GeTiO2Se (P4mm)

This crystal was built from PbTiO2S (P4mm; itself made from PbTiO3 by substitution) by replacing S by Se, then replacing Pb by Ge.

How was it computed?
VASP relaxed the cell in PBEsol, with PBE PAW potentials (O, Ti_sv, Ge_d, Se), a 520 eV cutoff, Gaussian smearing of 0.02 eV. That geometry also served for G0W0@PBE (VASP). A copy was also relaxed with the machine-learned potential MACE-MPA-0.

Computing times, on virtual CPUs of a shared server
Method | k-points | One run
PBEsol (VASP) | 7×7×4 | not given
r2SCAN (GPAW) | 7×7×4 | 2.8 min on 2 CPUs
HSE06 (VASP) | 4×4×2 | not given
G0W0@PBE (VASP) | 3×3×2 | not given
MACE-MPA-0 | n/a | under 1 s on 1 CPU
One run is the wall time to compute the 5-atom cell from scratch, at fixed geometry with those k-points, plus any analysis of its bands, orbitals and charges, which differs between methods.

A machine-learned potential finds that this structure, once disturbed, distorts and gains at least 16 meV per atom. The G0W0@PBE k-mesh misses a band edge, which was reached by a step of 0.36 eV along the PBEsol bands.

What does the calculation predict?
Property | PBEsol | G0W0@PBE | MACE-MPA-0
Band gap (eV) | 0.60 | 1.63 | n/a
Formation energy (eV/atom) | −1.731 | n/a | −1.747
Volume per atom (Å³) | 15.55 | n/a | 16.68
Harmonic-mean hole mass (m_e) | 0.41 | n/a | n/a

In PBEsol the gap is indirect; the valence edge is mainly O p, Ge s and Se p; the conduction edge is mainly Ti d.

What is known of its stability?
At 0 K, PBEsol finds it unstable, with imaginary vibration at the zone centre (down to 88i cm⁻¹).

Where are the atoms?
{"space_group": "P4mm (No. 99)", "abc_angstrom": [3.724, 3.724, 5.607], "angles": [90, 90, 90], "sites": [["O", "2c", 0, 0.5, 0.4623], ["Se", "1b", 0.5, 0.5, 0.9824], ["Ti", "1b", 0.5, 0.5, 0.5615], ["Ge", "1a", 0, 0, 0.2216]]}